Relaxed structures from a DFT study of Cl on O's site in SrTiO3 (Pm-3m)

They can include metastable forms and reference structures, such as a clean host or a free molecule. Learned potentials proposed many of the starting structures, and made any amorphous part.

A periodic cell (ClO35Sr12Ti12, charge +1), relaxed in r2SCAN:
60
Lattice="3.9067 7.8133 3.9067 3.9067 3.9067 -7.8133 -3.9067 7.8133 -3.9067" pbc="T T T"
O 1.812 11.755 -9.755
O 1.982 9.761 -7.816
Sr 0.014 11.704 -7.803
Sr 3.947 11.685 -7.76
O 2.051 13.709 -7.833
Sr 3.943 15.675 -7.73
O 0.015 13.53 -5.951
O 2.093 3.941 -5.871
Ti 1.617 5.83 -5.87
Cl 3.906 6.204 -5.908
O -1.788 7.822 -5.886
O 1.6 7.799 -5.865
O 3.917 9.524 -5.863
Ti 1.913 9.718 -5.867
Ti 5.835 9.724 -5.869
O 0.005 9.968 -5.924
O 2.119 11.718 -5.881
Ti 1.976 13.668 -5.889
O 3.905 13.827 -5.88
Ti -1.947 9.784 -5.826
O 5.694 11.72 -5.849
Ti 5.848 13.672 -5.829
O 1.819 15.653 -5.828
O 3.898 17.494 -5.816
Sr 3.871 11.701 -3.979
Sr 0.022 11.764 -4.004
Sr 3.855 15.669 -3.953
O 1.843 5.852 -3.925
Sr -0.012 7.807 -3.905
O -1.773 9.753 -3.893
O 1.957 9.779 -3.915
O 5.875 9.751 -3.907
Sr 7.781 11.702 -3.917
O 1.921 13.658 -3.919
O 5.703 13.676 -3.892
Sr -0.019 3.889 -3.842
Sr 3.946 7.954 -3.746
O -1.838 3.927 -1.974
Ti -1.94 5.924 -1.964
Ti 1.993 5.911 -1.998
O -0.007 6.03 -1.954
O 2.188 7.812 -1.95
O 3.92 9.973 -1.988
O -1.576 11.715 -1.964
Ti 1.822 13.698 -1.972
O -0.026 13.916 -1.967
O 1.821 3.922 -1.95
O 0.135 9.447 -1.905
Ti -1.617 9.773 -1.941
Ti 2.043 9.83 -1.929
Ti 5.896 9.806 -1.926
O 1.682 11.709 -1.938
O 3.757 13.39 -1.93
O 0.003 1.841 -1.83
Sr -0.005 4.079 -0.198
O 1.956 5.864 -0.011
Sr 3.911 7.845 0.021
O 2.031 9.767 0.016
O 5.804 9.801 0.009
O 1.892 13.715 -0.001

A periodic cell (ClO77Sr26Ti26, charge +1), relaxed in r2SCAN:
130
Lattice="11.72 3.9067 0 0 11.72 -3.9067 3.9067 0 11.72" pbc="T T T"
O 2.079 7.849 -1.964
O 5.758 7.839 -1.962
O 7.828 9.643 -1.956
Ti 1.98 9.829 -1.953
Ti 5.878 9.831 -1.957
Ti 9.748 9.819 -1.975
O 3.926 9.935 -1.96
O 11.72 9.907 -1.963
O 6.104 11.73 -1.96
Ti 9.81 13.724 -1.952
O 7.841 13.889 -1.976
O 1.837 11.754 -1.943
O 9.633 11.754 -1.943
O 11.729 13.588 -1.941
Sr 11.715 7.98 -0.199
Sr 7.787 3.907 -0.083
Sr 3.933 3.961 -0.089
Sr 7.765 7.862 -0.066
O 2.132 1.958 0.011
O 1.937 5.874 -0.004
O 5.846 5.875 -0.009
O 9.601 5.881 0.004
Sr 3.896 7.849 -0.032
O 1.975 9.775 -0.002
O 5.864 9.788 0.002
O 9.781 9.765 -0.002
Sr 7.841 11.738 0.023
Sr 11.723 11.749 -0.01
O 9.756 13.701 -0.001
Sr 3.953 11.694 0.066
O 2.325 3.907 1.949
O 9.907 3.948 1.944
Ti 1.915 5.834 1.949
Ti 9.425 5.849 1.948
Ti 5.728 5.885 1.942
O 3.88 6.11 1.938
Cl 11.725 6.181 1.909
O 6.042 7.822 1.947
O 2.069 11.732 1.944
O 9.933 11.717 1.941
O 11.729 13.817 1.931
O 4.05 1.647 1.988
Ti 2.303 1.959 1.96
Ti 5.974 2.004 1.958
O 5.597 3.901 1.955
O 7.668 5.573 1.974
O 1.768 7.809 1.963
O 9.407 7.808 1.956
O 11.719 9.503 1.956
O 3.91 9.631 1.954
Ti 1.951 9.75 1.958
Ti 9.738 9.736 1.953
Ti 5.874 9.768 1.963
O 7.812 9.974 1.955
O 5.729 11.735 1.972
O 7.828 13.57 1.993
Ti 9.786 13.664 1.966
O 2.067 1.978 3.896
O 5.922 1.971 3.916
Sr 11.736 3.887 3.942
O 1.951 5.849 3.905
O 5.814 5.884 3.909
O 9.655 5.868 3.892
Sr 3.889 7.842 3.926
O 5.867 9.772 3.909
O 9.78 9.769 3.903
Sr 3.908 11.741 3.919
Sr 7.814 11.74 3.915
Sr 11.716 11.739 3.921
O 9.818 13.675 3.899
O 13.676 13.695 3.902
Sr 3.94 3.947 3.989
Sr 7.8 3.889 3.986
Sr 7.768 7.861 3.963
Sr 11.726 7.94 4.088
O 11.726 5.793 5.796
Ti 9.763 5.867 5.84
O 13.767 11.741 5.844
Ti 5.867 1.953 5.884
O 3.923 2.078 5.87
O 5.957 3.926 5.873
O 9.671 3.923 5.865
O 3.903 5.794 5.881
Ti 5.871 5.886 5.858
Ti 13.701 5.861 5.853
O 7.799 5.975 5.872
O 5.775 7.84 5.869
O 9.846 7.833 5.862
O 13.593 7.834 5.89
O 7.818 9.711 5.864
Ti 5.856 9.792 5.862
Ti 9.767 9.796 5.87
Ti 13.696 9.796 5.871
O 3.913 9.875 5.854
O 11.723 9.868 5.861
O 5.94 11.743 5.856
O 9.693 11.738 5.853
O 11.734 13.613 5.869
Ti 9.766 13.702 5.85
Ti 13.673 13.696 5.856
O 5.834 1.973 7.831
Sr 3.914 3.929 7.801
Sr 7.82 3.93 7.805
Sr 11.727 3.929 7.798
O 5.849 5.888 7.811
O 9.766 5.887 7.792
O 13.697 5.858 7.812
Sr 3.921 7.842 7.814
Sr 7.828 7.842 7.807
Sr 11.729 7.835 7.815
O 5.859 9.802 7.816
O 9.772 9.788 7.812
O 13.665 9.819 7.812
Sr 3.917 11.697 7.775
Sr 7.86 11.714 7.757
Sr 11.741 11.745 7.789
O 13.697 13.688 7.812
O 7.833 2.06 9.705
O 9.854 3.928 9.745
O 7.813 5.794 9.745
Ti 5.879 5.921 9.736
Ti 9.773 5.908 9.734
O 11.711 5.976 9.713
O 13.781 7.835 9.73
Ti 5.871 1.981 9.785
O 5.78 3.933 9.759
O 13.603 3.93 9.77
Ti 13.669 5.889 9.772
O 3.911 1.901 9.875
O 9.776 1.977 11.712

A periodic cell (ClO35Sr12Ti12, charge +1), relaxed in r2SCAN:
60
Lattice="3.9067 7.8133 3.9067 3.9067 3.9067 -7.8133 -3.9067 7.8133 -3.9067" pbc="T T T"
O -0.002 9.856 -9.736
O 1.96 9.765 -7.814
O 2.068 13.688 -7.83
Sr 3.944 15.644 -7.751
Sr 0.014 11.637 -7.715
O 0.011 13.649 -5.958
Ti 1.617 5.857 -5.869
Cl 3.907 5.872 -5.88
O 1.819 7.796 -5.864
Ti 1.928 9.73 -5.857
O 3.908 9.666 -5.878
Ti 5.822 9.721 -5.875
O 0.001 9.795 -5.888
O 1.986 11.706 -5.87
O 5.834 11.71 -5.855
Ti 1.972 13.679 -5.887
O 3.908 13.677 -5.871
O 1.972 15.637 -5.859
O 5.838 15.641 -5.854
Ti -1.963 9.758 -5.818
Ti 5.844 13.667 -5.831
Sr 0.022 11.745 -3.969
Sr 3.87 11.701 -3.969
O 1.929 1.962 -3.892
O 1.824 5.855 -3.925
Sr 0.002 7.812 -3.903
O -1.795 9.768 -3.887
O 1.995 9.765 -3.908
O 5.866 9.764 -3.907
O 1.903 13.669 -3.924
O 5.718 13.664 -3.889
Sr 3.86 15.661 -3.939
Sr -0.019 3.884 -3.844
Sr 3.945 7.889 -3.814
O 1.95 3.907 -1.951
Ti -1.931 5.898 -1.957
Ti 1.967 5.871 -1.992
O 2.005 7.805 -1.958
O 3.942 9.741 -1.958
O -1.805 11.708 -1.955
O 1.947 11.72 -1.95
O 5.728 11.732 -1.957
O -0.034 13.712 -1.964
Ti 1.823 13.663 -1.97
O 1.915 15.635 -1.953
O 0 5.845 -1.945
O -1.836 7.832 -1.942
O 0.156 9.727 -1.925
Ti -1.616 9.769 -1.94
Ti 2.084 9.78 -1.936
Ti 5.898 9.811 -1.935
O 3.752 13.694 -1.948
O -0.008 1.97 -1.833
Sr -0.014 4.004 -0.109
O 1.962 5.857 -0.015
Sr 0.047 7.782 0.035
Sr 3.909 7.814 0.001
O 2.028 9.767 0.02
O 1.892 13.681 0.004
Sr 3.867 7.732 3.814

A periodic cell (ClO35Sr12Ti12, charge +1), relaxed in HSE06:
60
Lattice="3.9067 7.8133 3.9067 3.9067 3.9067 -7.8133 -3.9067 7.8133 -3.9067" pbc="T T T"
O 1.865 11.747 -9.755
O 1.976 9.766 -7.813
Sr 0.014 11.692 -7.788
Sr 3.952 11.69 -7.763
O 2.049 13.703 -7.832
Sr 3.947 15.676 -7.733
O 0.01 13.56 -5.954
O 2.032 3.934 -5.869
Ti 1.61 5.828 -5.873
Cl 3.906 6.147 -5.909
O -1.831 7.821 -5.877
O 1.639 7.807 -5.868
O 3.926 9.562 -5.867
Ti 1.901 9.711 -5.865
Ti 5.827 9.724 -5.872
O 0.005 9.935 -5.92
O 2.084 11.726 -5.88
O 5.734 11.722 -5.852
Ti 1.981 13.664 -5.892
O 3.904 13.79 -5.884
Ti -1.95 9.796 -5.815
Ti 5.844 13.674 -5.826
O 1.854 15.652 -5.842
O 3.891 17.536 -5.821
Sr 3.869 11.699 -3.982
Sr 0.026 11.769 -3.996
Sr 3.857 15.671 -3.958
O 1.84 5.853 -3.922
Sr -0.006 7.813 -3.9
O -1.776 9.757 -3.896
O 1.964 9.773 -3.92
O 5.871 9.759 -3.911
Sr 7.774 11.689 -3.932
O 1.92 13.669 -3.917
O 5.7 13.668 -3.895
Sr -0.019 3.895 -3.834
Sr 3.945 7.945 -3.756
O -1.873 3.92 -1.961
Ti -1.933 5.931 -1.967
Ti 1.995 5.922 -2.003
O 2.138 7.8 -1.957
O 3.914 9.918 -1.984
O -1.619 11.718 -1.959
Ti 1.817 13.718 -1.977
O -0.014 13.869 -1.966
O 1.848 3.912 -1.949
O -0.013 5.983 -1.948
O 0.131 9.51 -1.909
Ti -1.608 9.782 -1.936
Ti 2.054 9.848 -1.925
Ti 5.903 9.805 -1.921
O 1.747 11.706 -1.945
O 3.766 13.455 -1.925
O 0.001 1.873 -1.83
Sr -0.005 4.072 -0.185
O 1.962 5.859 -0.008
Sr 3.905 7.846 0.014
O 2.032 9.769 0.012
O 5.808 9.792 0.006
O 1.895 13.706 0.003

A periodic cell (ClO35Sr12Ti12, net moment 1 μB), relaxed in HSE06:
60
Lattice="3.9067 7.8133 3.9067 3.9067 3.9067 -7.8133 -3.9067 7.8133 -3.9067" pbc="T T T"
O 1.847 11.753 -9.75
O 1.982 9.764 -7.815
Sr 0.016 11.698 -7.792
Sr 3.946 11.685 -7.761
O 2.044 13.705 -7.833
Sr 3.941 15.675 -7.737
O 2.059 3.939 -5.873
Ti 1.604 5.833 -5.873
Cl 3.904 6.169 -5.921
O -1.819 7.824 -5.884
O 1.615 7.799 -5.874
O 3.914 9.546 -5.86
Ti 1.908 9.72 -5.87
Ti 5.835 9.727 -5.866
O 0 9.946 -5.927
O 2.094 11.714 -5.878
O 5.716 11.716 -5.853
O 0.014 13.548 -5.948
Ti 1.978 13.672 -5.889
O 3.905 13.803 -5.892
Ti -1.942 9.786 -5.82
Ti 5.845 13.674 -5.828
O 1.842 15.653 -5.832
O 3.9 17.518 -5.816
Sr 3.873 11.699 -3.981
Sr 0.018 11.761 -3.998
Sr 3.859 15.675 -3.955
O 1.85 5.86 -3.924
Sr -0.007 7.81 -3.904
O -1.767 9.754 -3.893
O 1.958 9.77 -3.916
O 5.877 9.755 -3.908
Sr 7.776 11.69 -3.929
O 1.927 13.661 -3.92
O 5.684 13.667 -3.895
Sr -0.013 3.89 -3.835
Sr 3.946 7.948 -3.75
O -1.858 3.926 -1.966
O 1.838 3.922 -1.95
Ti -1.938 5.925 -1.967
Ti 1.992 5.913 -1.999
O -0.006 6.005 -1.956
O 3.925 9.943 -1.993
O -1.604 11.716 -1.958
Ti 1.818 13.703 -1.975
O -0.026 13.884 -1.97
O 2.163 7.809 -1.95
O 0.139 9.494 -1.899
Ti -1.605 9.774 -1.934
Ti 2.054 9.834 -1.931
Ti 5.897 9.811 -1.925
O 1.723 11.707 -1.942
O 3.757 13.428 -1.913
O 0 1.858 -1.819
Sr -0.002 4.087 -0.201
O 1.959 5.862 -0.012
Sr 3.908 7.846 0.022
O 2.042 9.773 0.016
O 5.799 9.798 0.008
O 1.884 13.711 0.005

A periodic cell (ClO35Sr12Ti12, charge +1), relaxed in DD-RSH-CAM:
60
Lattice="3.9067 7.8133 3.9067 3.9067 3.9067 -7.8133 -3.9067 7.8133 -3.9067" pbc="T T T"
O 1.897 11.747 -9.754
O -0.017 9.748 -9.73
O 1.972 9.768 -7.812
Sr 0.014 11.682 -7.778
Sr 3.952 11.69 -7.764
O 2.06 13.698 -7.832
Sr 3.946 15.678 -7.734
O 0.008 13.576 -5.962
O 1.998 3.933 -5.868
Ti 1.608 5.835 -5.874
Cl 3.905 6.121 -5.905
O -1.859 7.822 -5.874
O 1.654 7.808 -5.869
O 3.928 9.578 -5.87
Ti 1.906 9.714 -5.865
Ti 5.836 9.727 -5.873
O 0.006 9.917 -5.914
O 2.067 11.727 -5.879
O 5.753 11.722 -5.853
Ti 1.98 13.668 -5.893
O 3.904 13.772 -5.88
Ti -1.947 9.791 -5.814
Ti 5.842 13.675 -5.825
O 1.874 15.652 -5.849
Sr 3.869 11.698 -3.983
Sr 0.025 11.771 -3.996
Sr 3.858 15.674 -3.957
O 1.83 5.852 -3.922
Sr -0.004 7.815 -3.9
O -1.774 9.758 -3.895
O 1.974 9.772 -3.92
O 5.868 9.763 -3.912
Sr 7.773 11.68 -3.943
O 1.913 13.672 -3.92
O 5.698 13.664 -3.894
Sr -0.019 3.894 -3.833
Sr 3.944 7.948 -3.755
O -1.888 3.921 -1.956
Ti -1.938 5.93 -1.966
Ti 1.99 5.916 -2.005
O 2.118 7.798 -1.96
O 3.915 9.891 -1.978
O -1.637 11.717 -1.956
Ti 1.824 13.71 -1.977
O -0.014 13.847 -1.966
O 1.864 3.91 -1.947
O -0.015 5.964 -1.947
O 0.135 9.542 -1.914
Ti -1.606 9.784 -1.937
Ti 2.051 9.839 -1.925
Ti 5.895 9.81 -1.922
O 1.779 11.707 -1.946
O 3.763 13.492 -1.928
O 0.001 1.891 -1.829
Sr -0.004 4.073 -0.183
O 1.962 5.858 -0.009
Sr 3.904 7.844 0.014
O 2.031 9.771 0.013
O 5.816 9.791 0.007
O 1.892 13.705 0.004

A periodic cell (ClO35Sr12Ti12, net moment 1 μB), relaxed in DD-RSH-CAM:
60
Lattice="3.9067 7.8133 3.9067 3.9067 3.9067 -7.8133 -3.9067 7.8133 -3.9067" pbc="T T T"
O 1.886 11.75 -9.747
O 1.979 9.768 -7.814
Sr 0.016 11.685 -7.778
Sr 3.95 11.69 -7.766
O 2.053 13.698 -7.832
Sr 3.945 15.675 -7.737
O 0.011 13.569 -5.958
O 2.014 3.937 -5.872
Ti 1.609 5.842 -5.876
Cl 3.905 6.138 -5.916
O -1.853 7.824 -5.879
O 1.639 7.804 -5.874
O 3.924 9.568 -5.865
Ti 1.918 9.725 -5.868
Ti 5.847 9.73 -5.868
O 0.004 9.922 -5.921
O 2.072 11.717 -5.88
O 5.741 11.718 -5.854
Ti 1.978 13.675 -5.888
O 3.905 13.777 -5.89
Ti -1.942 9.78 -5.817
Ti 5.842 13.676 -5.829
O 1.867 15.653 -5.844
O 3.892 17.551 -5.818
Sr 3.87 11.702 -3.983
Sr 0.02 11.766 -3.995
Sr 3.859 15.678 -3.954
O 1.839 5.857 -3.923
Sr -0.005 7.814 -3.903
O -1.766 9.759 -3.892
O 1.971 9.767 -3.917
O 5.873 9.763 -3.91
Sr 7.773 11.681 -3.942
O 1.921 13.669 -3.922
O 5.685 13.663 -3.896
Sr -0.015 3.893 -3.835
Sr 3.946 7.948 -3.754
O -1.878 3.924 -1.958
Ti -1.948 5.924 -1.969
Ti 1.988 5.908 -2.002
O -0.013 5.975 -1.953
O 2.133 7.803 -1.955
O 3.921 9.905 -1.988
O -1.629 11.716 -1.955
Ti 1.831 13.697 -1.976
O -0.02 13.856 -1.967
O 1.856 3.916 -1.947
O 0.139 9.533 -1.906
Ti -1.609 9.777 -1.933
Ti 2.046 9.828 -1.93
Ti 5.887 9.813 -1.924
O 1.765 11.707 -1.946
O 3.759 13.477 -1.914
O -0.003 1.883 -1.817
Sr -0.002 4.08 -0.19
O 1.958 5.858 -0.013
Sr 3.906 7.845 0.019
O 2.042 9.773 0.017
O 5.805 9.796 0.009
O 1.882 13.709 0.007

A periodic cell (ClO35Sr12Ti12, charge +1), relaxed in r2SCAN:
60
Lattice="3.9067 7.8133 3.9067 3.9067 3.9067 -7.8133 -3.9067 7.8133 -3.9067" pbc="T T T"
O 1.852 11.754 -9.759
O 1.984 9.77 -7.818
Sr 0.014 11.7 -7.794
O 2.044 13.708 -7.835
Sr 3.945 15.674 -7.735
O 2.039 3.943 -5.87
Ti 1.626 5.838 -5.867
Cl 3.908 6.154 -5.912
O -1.822 7.816 -5.875
O 1.641 7.809 -5.867
O 3.927 9.549 -5.863
Ti 1.927 9.724 -5.866
Ti 5.846 9.733 -5.87
O 0.01 9.936 -5.92
O 2.096 11.722 -5.883
O 0.01 13.555 -5.943
Ti 1.975 13.67 -5.886
O 3.904 13.8 -5.887
Ti -1.945 9.79 -5.827
O 5.721 11.717 -5.848
Ti 5.846 13.679 -5.832
O 1.844 15.653 -5.838
O 3.886 17.527 -5.815
Sr 3.869 11.706 -3.973
Sr 0.031 11.767 -3.989
Sr 3.854 15.668 -3.954
O 1.85 5.86 -3.926
Sr -0.007 7.813 -3.904
O -1.778 9.764 -3.895
O 1.963 9.778 -3.916
O 5.873 9.757 -3.907
Sr 7.777 11.694 -3.925
O 1.926 13.667 -3.919
O 5.703 13.679 -3.892
Sr -0.024 3.898 -3.846
Sr 3.943 7.936 -3.766
O -1.862 3.924 -1.961
O 1.841 3.913 -1.956
Ti -1.951 5.921 -1.963
Ti 1.985 5.909 -1.992
O -0.014 5.995 -1.96
O 2.154 7.804 -1.954
O 3.912 9.933 -1.988
O -1.614 11.716 -1.962
Ti 1.837 13.703 -1.972
O -0.014 13.878 -1.969
O 0.13 9.49 -1.905
Ti -1.623 9.776 -1.942
Ti 2.034 9.827 -1.933
Ti 5.883 9.803 -1.926
O 1.728 11.705 -1.944
O 3.765 13.442 -1.923
O 0.001 1.864 -1.828
Sr -0.005 4.062 -0.175
O 1.955 5.86 -0.013
Sr 0.047 7.79 0.047
Sr 3.907 7.844 0.017
O 2.035 9.768 0.015
O 5.8 9.791 0.009
O 1.889 13.704 0.003
